Relaxed structures: Ag5PO4Te

In Ag5PO4Te, every Ag atom was replaced by Na or Cu. Each began in the structure of Ag5PO4Te, and the atoms and the lattice relaxed within its symmetry.

Ag5PO4Te (P4/nmm), relaxed in HSE06 (our DFT code):
{"group": "P4/nmm", "origin": 2, "cell": {"a": 7.077, "c": 7.415}, "sites": [["Ag", "2c", 0.25, 0.25, 0.9651], ["Ag", "8j", 0.0206, 0.0206, 0.7019], ["O", "8i", 0.0697, 0.75, 0.8818], ["P", "2a", 0.25, 0.75, 0], ["Te", "2c", 0.25, 0.25, 0.5091]]}

Ag5PO4Te (P4/nmm), relaxed in PBEsol (our DFT code):
{"group": "P4/nmm", "origin": 2, "cell": {"a": 6.908, "c": 7.274}, "sites": [["Ag", "2c", 0.25, 0.25, 0.9593], ["Ag", "8j", 0.03, 0.03, 0.6971], ["O", "8i", 0.064, 0.75, 0.8781], ["P", "2a", 0.25, 0.75, 0], ["Te", "2c", 0.25, 0.25, 0.4795]]}

Ag5PO4Te (P4/nmm), relaxed in AM05 (VASP):
{"group": "P4/nmm", "origin": 2, "cell": {"a": 6.938, "c": 7.274}, "sites": [["Ag", "2c", 0.25, 0.25, 0.9585], ["Ag", "8j", 0.0294, 0.0294, 0.6974], ["O", "8i", 0.0649, 0.75, 0.8781], ["P", "2a", 0.25, 0.75, 0], ["Te", "2c", 0.25, 0.25, 0.4835]]}

Ag5PO4Te (P4/nmm), relaxed in BEEF-vdW (VASP):
{"group": "P4/nmm", "origin": 2, "cell": {"a": 7.155, "c": 7.516}, "sites": [["Ag", "2c", 0.25, 0.25, 0.9691], ["Ag", "8j", 0.0279, 0.0279, 0.703], ["O", "8i", 0.0704, 0.75, 0.8815], ["P", "2a", 0.25, 0.75, 0], ["Te", "2c", 0.25, 0.25, 0.4932]]}

Ag5PO4Te (P4/nmm), relaxed in r2SCAN+D4 (our DFT code):
{"group": "P4/nmm", "origin": 2, "cell": {"a": 6.948, "c": 7.338}, "sites": [["Ag", "2c", 0.25, 0.25, 0.9644], ["Ag", "8j", 0.0288, 0.0288, 0.7003], ["O", "8i", 0.0665, 0.75, 0.88], ["P", "2a", 0.25, 0.75, 0], ["Te", "2c", 0.25, 0.25, 0.485]]}

Ag5PO4Te (P4/nmm), relaxed in HSEsol+SOC (our DFT code):
{"group": "P4/nmm", "origin": 2, "cell": {"a": 6.938, "c": 7.296}, "sites": [["Ag", "2c", 0.25, 0.25, 0.9627], ["Ag", "8j", 0.0233, 0.0233, 0.7], ["O", "8i", 0.0667, 0.75, 0.8804], ["P", "2a", 0.25, 0.75, 0], ["Te", "2c", 0.25, 0.25, 0.4979]]}

Na5PO4Te (P4/nmm), relaxed in PBEsol (our DFT code):
{"group": "P4/nmm", "origin": 2, "cell": {"a": 7.261, "c": 7.89}, "sites": [["Na", "2c", 0.25, 0.25, 0.0277], ["Na", "8j", 0.0128, 0.0128, 0.2753], ["O", "8i", 0.0733, 0.75, 0.8882], ["P", "2a", 0.25, 0.75, 0], ["Te", "2c", 0.25, 0.25, 0.5451]]}

Na5PO4Te (P4/nmm), relaxed in r2SCAN (our DFT code):
{"group": "P4/nmm", "origin": 2, "cell": {"a": 7.256, "c": 7.891}, "sites": [["Na", "2c", 0.25, 0.25, 0.0281], ["Na", "8j", 0.0139, 0.0139, 0.2749], ["O", "8i", 0.074, 0.75, 0.8888], ["P", "2a", 0.25, 0.75, 0], ["Te", "2c", 0.25, 0.25, 0.5463]]}

Na5PO4Te (P4/nmm), relaxed in AM05 (VASP):
{"group": "P4/nmm", "origin": 2, "cell": {"a": 7.31, "c": 7.952}, "sites": [["Na", "2c", 0.25, 0.25, 0.0277], ["Na", "8j", 0.0129, 0.0129, 0.2749], ["O", "8i", 0.0745, 0.75, 0.8888], ["P", "2a", 0.25, 0.75, 0], ["Te", "2c", 0.25, 0.25, 0.5457]]}

Na5PO4Te (P4/nmm), relaxed in BEEF-vdW (VASP):
{"group": "P4/nmm", "origin": 2, "cell": {"a": 7.36, "c": 7.935}, "sites": [["Na", "2c", 0.25, 0.25, 0.0252], ["Na", "8j", 0.0131, 0.0131, 0.2759], ["O", "8i", 0.0753, 0.75, 0.8885], ["P", "2a", 0.25, 0.75, 0], ["Te", "2c", 0.25, 0.25, 0.549]]}

Na5PO4Te (P4/nmm), relaxed in r2SCAN+D4 (our DFT code):
{"group": "P4/nmm", "origin": 2, "cell": {"a": 7.235, "c": 7.856}, "sites": [["Na", "2c", 0.25, 0.25, 0.027], ["Na", "8j", 0.014, 0.014, 0.2755], ["O", "8i", 0.0735, 0.75, 0.8884], ["P", "2a", 0.25, 0.75, 0], ["Te", "2c", 0.25, 0.25, 0.5471]]}

Na5PO4Te (P4/nmm), relaxed in HSEsol+SOC (our DFT code):
{"group": "P4/nmm", "origin": 2, "cell": {"a": 7.213, "c": 7.864}, "sites": [["Na", "2c", 0.25, 0.25, 0.029], ["Na", "8j", 0.0137, 0.0137, 0.2745], ["O", "8i", 0.074, 0.75, 0.889], ["P", "2a", 0.25, 0.75, 0], ["Te", "2c", 0.25, 0.25, 0.5458]]}

Cu5PO4Te (P4/nmm), unstable to distortion according to a learned potential, relaxed in PBEsol (our DFT code):
{"group": "P4/nmm", "origin": 2, "cell": {"a": 6.53, "c": 6.619}, "sites": [["Cu", "2c", 0.25, 0.25, 0.9277], ["Cu", "8j", 0.0151, 0.0151, 0.6962], ["O", "8i", 0.0525, 0.75, 0.868], ["P", "2a", 0.25, 0.75, 0], ["Te", "2c", 0.25, 0.25, 0.5198]]}

Cu5PO4Te (P4/nmm), unstable to distortion according to a learned potential, relaxed in r2SCAN (our DFT code):
{"group": "P4/nmm", "origin": 2, "cell": {"a": 6.581, "c": 6.665}, "sites": [["Cu", "2c", 0.25, 0.25, 0.9299], ["Cu", "8j", 0.0109, 0.0109, 0.6952], ["O", "8i", 0.0553, 0.75, 0.8698], ["P", "2a", 0.25, 0.75, 0], ["Te", "2c", 0.25, 0.25, 0.531]]}

Cu5PO4Te (P4/nmm), unstable to distortion according to a learned potential, relaxed in AM05 (VASP):
{"group": "P4/nmm", "origin": 2, "cell": {"a": 6.555, "c": 6.622}, "sites": [["Cu", "2c", 0.25, 0.25, 0.9261], ["Cu", "8j", 0.0144, 0.0144, 0.696], ["O", "8i", 0.0535, 0.75, 0.8679], ["P", "2a", 0.25, 0.75, 0], ["Te", "2c", 0.25, 0.25, 0.5221]]}

Cu5PO4Te (P4/nmm), unstable to distortion according to a learned potential, relaxed in BEEF-vdW (VASP):
{"group": "P4/nmm", "origin": 2, "cell": {"a": 6.742, "c": 6.765}, "sites": [["Cu", "2c", 0.25, 0.25, 0.9274], ["Cu", "8j", 0.0148, 0.0148, 0.6986], ["O", "8i", 0.059, 0.75, 0.8698], ["P", "2a", 0.25, 0.75, 0], ["Te", "2c", 0.25, 0.25, 0.5267]]}

Cu5PO4Te (P4/nmm), unstable to distortion according to a learned potential, relaxed in r2SCAN+D4 (our DFT code):
{"group": "P4/nmm", "origin": 2, "cell": {"a": 6.547, "c": 6.643}, "sites": [["Cu", "2c", 0.25, 0.25, 0.9309], ["Cu", "8j", 0.0112, 0.0112, 0.6945], ["O", "8i", 0.0545, 0.75, 0.8697], ["P", "2a", 0.25, 0.75, 0], ["Te", "2c", 0.25, 0.25, 0.5292]]}

Cu5PO4Te (P4/nmm), unstable to distortion according to a learned potential, relaxed in HSEsol+SOC (our DFT code):
{"group": "P4/nmm", "origin": 2, "cell": {"a": 6.549, "c": 6.661}, "sites": [["Cu", "2c", 0.25, 0.25, 0.9436], ["Cu", "8j", 0.0012, 0.0012, 0.692], ["O", "8i", 0.0556, 0.75, 0.8707], ["P", "2a", 0.25, 0.75, 0], ["Te", "2c", 0.25, 0.25, 0.5499]]}

Na5PO4Te (P4/nmm), held on the lattice of Ag5PO4Te, relaxed in HSE06 (our DFT code):
{"group": "P4/nmm", "origin": 2, "cell": {"a": 7.074, "c": 7.417}, "sites": [["Na", "2c", 0.25, 0.25, 0.0205], ["Na", "8j", 0.0139, 0.0139, 0.2834], ["O", "8i", 0.0707, 0.75, 0.8834], ["P", "2a", 0.25, 0.75, 0], ["Te", "2c", 0.25, 0.25, 0.5517]]}

Na5PO4Te (P4/nmm), held on the lattice of Ag5PO4Te, relaxed in PBEsol (our DFT code):
{"group": "P4/nmm", "origin": 2, "cell": {"a": 6.908, "c": 7.274}, "sites": [["Na", "2c", 0.25, 0.25, 0.0147], ["Na", "8j", 0.0125, 0.0125, 0.2883], ["O", "8i", 0.0659, 0.75, 0.8809], ["P", "2a", 0.25, 0.75, 0], ["Te", "2c", 0.25, 0.25, 0.5489]]}

Na5PO4Te (P4/nmm), held on the lattice of Ag5PO4Te, relaxed in r2SCAN (our DFT code):
{"group": "P4/nmm", "origin": 2, "cell": {"a": 6.987, "c": 7.383}, "sites": [["Na", "2c", 0.25, 0.25, 0.0181], ["Na", "8j", 0.0142, 0.0142, 0.2856], ["O", "8i", 0.0684, 0.75, 0.8829], ["P", "2a", 0.25, 0.75, 0], ["Te", "2c", 0.25, 0.25, 0.5514]]}

Na5PO4Te (P4/nmm), held on the lattice of Ag5PO4Te, relaxed in AM05 (VASP):
{"group": "P4/nmm", "origin": 2, "cell": {"a": 6.938, "c": 7.273}, "sites": [["Na", "2c", 0.25, 0.25, 0.0154], ["Na", "8j", 0.0125, 0.0125, 0.2887], ["O", "8i", 0.0668, 0.75, 0.8809], ["P", "2a", 0.25, 0.75, 0], ["Te", "2c", 0.25, 0.25, 0.5495]]}

Na5PO4Te (P4/nmm), held on the lattice of Ag5PO4Te, relaxed in BEEF-vdW (VASP):
{"group": "P4/nmm", "origin": 2, "cell": {"a": 7.156, "c": 7.512}, "sites": [["Na", "2c", 0.25, 0.25, 0.0186], ["Na", "8j", 0.0135, 0.0135, 0.2842], ["O", "8i", 0.0713, 0.75, 0.8836], ["P", "2a", 0.25, 0.75, 0], ["Te", "2c", 0.25, 0.25, 0.5526]]}

Na5PO4Te (P4/nmm), held on the lattice of Ag5PO4Te, relaxed in r2SCAN+D4 (our DFT code):
{"group": "P4/nmm", "origin": 2, "cell": {"a": 6.948, "c": 7.338}, "sites": [["Na", "2c", 0.25, 0.25, 0.0166], ["Na", "8j", 0.0143, 0.0143, 0.2868], ["O", "8i", 0.0676, 0.75, 0.8823], ["P", "2a", 0.25, 0.75, 0], ["Te", "2c", 0.25, 0.25, 0.552]]}

Na5PO4Te (P4/nmm), held on the lattice of Ag5PO4Te, relaxed in HSEsol+SOC (our DFT code):
{"group": "P4/nmm", "origin": 2, "cell": {"a": 6.938, "c": 7.297}, "sites": [["Na", "2c", 0.25, 0.25, 0.0188], ["Na", "8j", 0.0136, 0.0136, 0.2859], ["O", "8i", 0.0681, 0.75, 0.8823], ["P", "2a", 0.25, 0.75, 0], ["Te", "2c", 0.25, 0.25, 0.5508]]}
